Relaxed structures: KAlS2

In KAlS2, one Al atom in 8 (site 2 of 2) was replaced by Zn, Sn or Pb. All runs used one cell of 32 atoms, in which the atoms and the lattice relaxed.

Zn substituting for Al (site 2 of 2) in KAlS2 (C2), 1 in 8, spin-polarized, relaxed in r2SCAN:
32
Lattice="1.2875 7.1029 -5.6831 -1.2875 7.1029 5.6831 11.9592 0 0.1298" pbc="T T T"
S 8.019 6.453 -3.969
K 3.058 7.101 -4.018
Al 0.644 4.227 -2.842
Zn 6.623 7.874 -2.777
K 4.333 3.445 -1.676
S 11.083 3.063 -1.55
S 5.228 6.453 -1.584
S 11.034 10.176 -1.61
K 4.436 10.618 -1.624
K 10.188 7.101 -1.536
S 1.523 5.473 -1.175
S 7.454 1.816 -1.065
S 1.424 12.608 -1.142
S 7.47 9.09 -1.015
Al 5.877 0.612 0.046
Al 0.049 4.212 0.013
Al 6.083 7.715 0.084
Al 11.91 11.315 0.117
S 4.489 1.987 1.145
S 4.505 8.919 1.194
S 10.535 5.505 1.272
S 10.436 12.576 1.304
K 1.606 7.096 1.639
S 0.925 3.073 1.74
S 0.876 10.166 1.68
K 7.523 3.515 1.754
S 6.958 6.594 1.826
K 7.626 10.548 1.806
Al -0.644 4.236 2.842
Al 5.336 7.691 2.906
S 3.713 6.594 3.987
K 9.066 7.096 4.174

Zn substituting for Al (site 2 of 2) in KAlS2 (C2), 1 in 8, spin-polarized, relaxed in PBEsol:
32
Lattice="1.2764 7.0778 -5.6742 -1.2764 7.0778 5.6742 11.7563 0 0.1071" pbc="T T T"
S 7.951 6.431 -3.981
K 3.023 7.064 -4.02
Al 0.638 4.217 -2.837
Zn 6.516 7.785 -2.784
S 10.859 3.055 -1.581
K 4.286 3.443 -1.645
S 5.082 6.431 -1.586
S 10.829 10.114 -1.619
K 4.389 10.582 -1.641
K 10.009 7.064 -1.547
S 1.511 5.471 -1.167
S 7.352 1.844 -1.081
S 1.431 12.561 -1.147
S 7.349 9.056 -1.047
Al 5.802 0.607 0.041
Al 0.041 4.191 0.011
Al 5.955 7.684 0.066
Al 11.715 11.269 0.096
S 4.408 1.978 1.154
S 4.404 8.921 1.188
S 10.325 5.483 1.254
S 10.246 12.548 1.275
K 1.573 7.086 1.616
S 0.928 3.036 1.727
K 7.367 3.504 1.748
S 0.897 10.133 1.688
S 6.859 6.572 1.807
K 7.471 10.521 1.752
Al -0.638 4.205 2.837
Al 5.24 7.68 2.891
S 3.621 6.572 3.974
K 8.907 7.086 4.166

Zn substituting for Al (site 2 of 2) in KAlS2 (C2), 1 in 8, spin-polarized, relaxed in HSE06:
32
Lattice="1.3617 7.2835 -5.6517 -1.3617 7.2835 5.6517 12.0496 0 -0.0066" pbc="T T T"
K 3.152 7.407 -4.089
S 7.972 6.647 -3.877
Al 0.681 4.269 -2.826
Zn 6.706 8.35 -2.829
K 4.397 3.639 -1.768
S 5.439 6.647 -1.782
S 11.132 10.454 -1.789
S 11.236 3.079 -1.657
K 10.259 7.407 -1.57
K 4.391 10.974 -1.488
S 1.578 5.511 -1.169
S 7.538 1.705 -1.096
S 1.405 12.883 -1.097
S 7.544 9.367 -0.971
Al 5.874 0.605 -0.006
Al 0.087 4.284 0.016
Al 6.176 7.888 0
Al 11.963 11.568 -0.022
S 4.505 2.084 0.964
S 10.645 5.599 1.091
S 4.512 8.989 1.089
S 10.471 12.795 1.163
K 7.659 3.69 1.481
K 1.592 7.288 1.581
S 0.813 10.363 1.65
S 6.975 6.706 1.735
S 0.918 3.171 1.782
K 7.652 10.923 1.761
Al -0.681 4.34 2.826
Al 5.344 7.791 2.823
S 3.713 6.706 3.91
K 9.096 7.288 4.064

Sn substituting for Al (site 2 of 2) in KAlS2 (C2), 1 in 8, spin-polarized, relaxed in r2SCAN:
32
Lattice="1.1778 6.598 -5.7847 -1.1778 6.598 5.7847 12.4885 0 0.5025" pbc="T T T"
S 8.835 6.193 -4.29
S 5.829 8.108 -4.253
K 2.965 6.414 -3.965
Al 0.589 3.817 -2.892
Sn 6.833 6.482 -2.641
K 4.382 9.822 -1.611
K 4.07 3.105 -1.338
K 10.702 6.414 -1.317
S 11.487 2.745 -1.227
S 1.383 5.108 -1.225
S 11.51 9.439 -1.209
S 1.534 11.703 -1.19
S 4.831 6.193 -0.992
S 7.837 8.108 -1.029
S 7.492 2.271 -0.921
Al 0.069 10.465 -0.001
Al 6.252 0.713 0.146
Al 6.237 7.311 0.357
Al 12.42 3.867 0.503
S 4.997 8.869 1.424
K 2.232 6.477 1.488
S 0.978 2.841 1.711
S 10.954 5.105 1.693
S 1.001 9.343 1.729
S 11.106 11.706 1.728
K 8.418 9.703 1.841
K 8.107 3.224 2.114
S 7.239 6.352 2.135
Al -0.589 3.96 2.892
Al 5.655 7.583 3.144
S 4.072 6.352 4.152
K 9.078 6.477 4.8

Sn substituting for Al (site 2 of 2) in KAlS2 (C2), 1 in 8, spin-polarized, relaxed in PBEsol:
32
Lattice="1.1938 6.6262 -5.7701 -1.1938 6.6262 5.7701 12.2998 0 0.4282" pbc="T T T"
S 8.747 6.21 -4.306
K 2.907 6.46 -3.979
Al 0.597 3.821 -2.885
Sn 6.747 6.533 -2.671
K 4.351 9.88 -1.628
K 4.06 3.139 -1.364
K 10.587 6.46 -1.363
S 11.294 2.754 -1.302
S 11.32 9.474 -1.286
S 1.395 5.118 -1.218
S 1.542 11.742 -1.18
S 7.756 8.156 -1.057
S 4.747 6.21 -1.036
S 7.398 2.265 -0.949
Al 0.068 10.5 -0.002
Al 6.146 0.706 0.113
Al 6.153 7.332 0.315
Al 12.232 3.874 0.43
S 4.902 8.891 1.378
S 4.544 1.53 1.485
K 2.176 6.531 1.45
S 10.758 5.116 1.608
S 10.905 11.744 1.646
S 0.98 2.848 1.714
S 1.005 9.38 1.73
K 8.24 9.766 1.793
K 7.949 3.254 2.056
S 7.153 6.369 2.097
Al -0.597 3.969 2.885
Al 5.553 7.591 3.099
S 3.953 6.369 4.101
K 8.93 6.531 4.748

Sn substituting for Al (site 2 of 2) in KAlS2 (C2), 1 in 8, spin-polarized, relaxed in HSE06:
32
Lattice="1.3815 6.9932 -5.766 -1.3815 6.9932 5.766 12.5169 0 0.0669" pbc="T T T"
S 8.951 6.526 -4.455
K 3.031 6.881 -4.076
Al 0.691 4.028 -2.883
Sn 6.949 6.947 -2.85
K 4.475 10.606 -1.765
S 11.599 2.93 -1.705
S 11.66 9.916 -1.662
K 10.868 6.881 -1.623
K 4.258 3.42 -1.447
S 1.431 5.291 -1.168
S 4.947 6.526 -1.244
S 7.9 8.539 -1.19
S 1.573 12.248 -1.155
S 7.536 2.262 -1.092
Al 6.245 0.711 -0.07
Al 0.064 11.035 -0.005
Al 12.453 4.041 0.072
Al 6.272 7.705 0.137
S 10.944 5.255 1.221
K 2.255 7.183 1.183
S 4.981 9.256 1.159
S 11.086 12.284 1.235
S 4.617 1.546 1.257
K 8.258 10.414 1.513
S 0.857 2.923 1.729
K 8.041 3.613 1.831
S 0.917 9.923 1.772
S 7.181 6.741 1.961
Al -0.691 4.1 2.883
Al 5.568 7.976 2.916
S 3.955 6.741 3.872
K 8.88 7.183 4.65

Pb substituting for Al (site 2 of 2) in KAlS2 (C2), 1 in 8, spin-polarized, relaxed in r2SCAN:
32
Lattice="1.1177 6.3904 -5.8006 -1.1177 6.3904 5.8006 12.6427 0 0.6807" pbc="T T T"
S 8.89 5.898 -4.385
S 5.816 7.769 -4.147
S 12.428 5.074 -3.896
K 3.01 6.169 -3.934
Al 0.559 3.784 -2.9
Pb 6.88 5.936 -2.56
K 4.465 9.47 -1.59
S 1.332 5.074 -1.224
K 10.75 6.169 -1.186
S 11.6 2.712 -1.07
K 3.804 2.875 -1.071
S 7.945 7.769 -0.973
S 11.64 9.167 -0.993
S 7.499 2.315 -0.801
S 4.871 5.898 -0.735
Al 0.099 10.193 0.003
Al 6.276 0.696 0.214
Al 6.367 7.087 0.466
Al 12.544 3.803 0.677
S 5.144 8.705 1.481
K 2.301 6.245 1.564
S 1.003 2.777 1.673
S 1.043 9.103 1.751
K 8.839 9.266 1.751
S 11.075 4.993 1.905
K 8.177 3.08 2.27
S 7.373 6.208 2.288
Al -0.559 3.864 2.9
Al 5.763 7.455 3.241
S 4.152 6.208 4.194
S 0.45 4.993 4.577
K 9.224 6.245 4.918

Pb substituting for Al (site 2 of 2) in KAlS2 (C2), 1 in 8, spin-polarized, relaxed in PBEsol:
32
Lattice="1.1648 6.4733 -5.7885 -1.1648 6.4733 5.7885 12.4158 0 0.5329" pbc="T T T"
S 8.821 6 -4.399
S 5.75 7.92 -4.239
S 12.217 5.087 -4.035
K 2.943 6.291 -3.969
Al 0.582 3.79 -2.894
Pb 6.79 6.121 -2.628
K 4.43 9.614 -1.636
K 10.637 6.291 -1.287
S 11.386 2.729 -1.213
K 3.889 2.967 -1.201
S 1.364 5.087 -1.221
S 11.415 9.289 -1.168
S 1.565 11.513 -1.198
S 7.831 7.92 -1.017
S 7.426 2.282 -0.884
S 4.76 6 -0.856
Al 0.087 10.301 -0.001
Al 6.176 0.693 0.149
Al 6.239 7.166 0.384
Al 12.329 3.828 0.533
S 4.99 8.755 1.417
K 2.228 6.358 1.501
S 1.001 2.816 1.7
S 10.85 5.04 1.731
S 1.03 9.202 1.746
K 8.527 9.441 1.734
K 7.985 3.14 2.169
S 7.244 6.253 2.193
Al -0.582 3.911 2.894
Al 5.626 7.48 3.161
S 4.007 6.253 4.128
K 9.023 6.358 4.82
